Relaxed structures: RuIr2Co

Biaxial strain was applied to RuIr2Co in the (001) plane. Positive strain is tensile. Indices refer to the conventional cell of the ordered crystal (C2/m). The atoms and the rest of the lattice relaxed, so that the only stress is the imposed one.

RuIr2Co (C2/m), -1.6% biaxial strain in the (001) plane, spin-polarized, relaxed in PBE (Quantum ESPRESSO):
{"group": "C2/m", "cell": {"a": 8.701, "b": 2.646, "c": 4.658, "beta": 99.64}, "sites": [["Co", "2b", 0, 0.5, 0], ["Ir", "4i", 0.2483, 0, 0.2455], ["Ru", "2c", 0, 0, 0.5]]}

RuIr2Co (C2/m), -0.8% biaxial strain in the (001) plane, spin-polarized, relaxed in PBE (Quantum ESPRESSO):
{"group": "C2/m", "cell": {"a": 8.772, "b": 2.667, "c": 4.637, "beta": 99.98}, "sites": [["Co", "2b", 0, 0.5, 0], ["Ir", "4i", 0.2483, 0, 0.2459], ["Ru", "2c", 0, 0, 0.5]]}

RuIr2Co (C2/m), +0.8% biaxial strain in the (001) plane, spin-polarized, relaxed in PBE (Quantum ESPRESSO):
{"group": "C2/m", "cell": {"a": 8.913, "b": 2.71, "c": 4.598, "beta": 100.68}, "sites": [["Co", "2b", 0, 0.5, 0], ["Ir", "4i", 0.2482, 0, 0.2463], ["Ru", "2c", 0, 0, 0.5]]}

RuIr2Co (C2/m), +1.6% biaxial strain in the (001) plane, spin-polarized, relaxed in PBE (Quantum ESPRESSO):
{"group": "C2/m", "cell": {"a": 8.984, "b": 2.732, "c": 4.58, "beta": 101.04}, "sites": [["Co", "2b", 0, 0.5, 0], ["Ir", "4i", 0.2483, 0, 0.2465], ["Ru", "2c", 0, 0, 0.5]]}

RuIr2Co (C2/m), +1.6% biaxial strain in the (001) plane, other dimensions held, spin-polarized, relaxed in PBE (Quantum ESPRESSO):
{"group": "C2/m", "cell": {"a": 8.984, "b": 2.732, "c": 4.619, "beta": 100.49}, "sites": [["Co", "2b", 0, 0.5, 0], ["Ir", "4i", 0.2489, 0, 0.2467], ["Ru", "2c", 0, 0, 0.5]]}
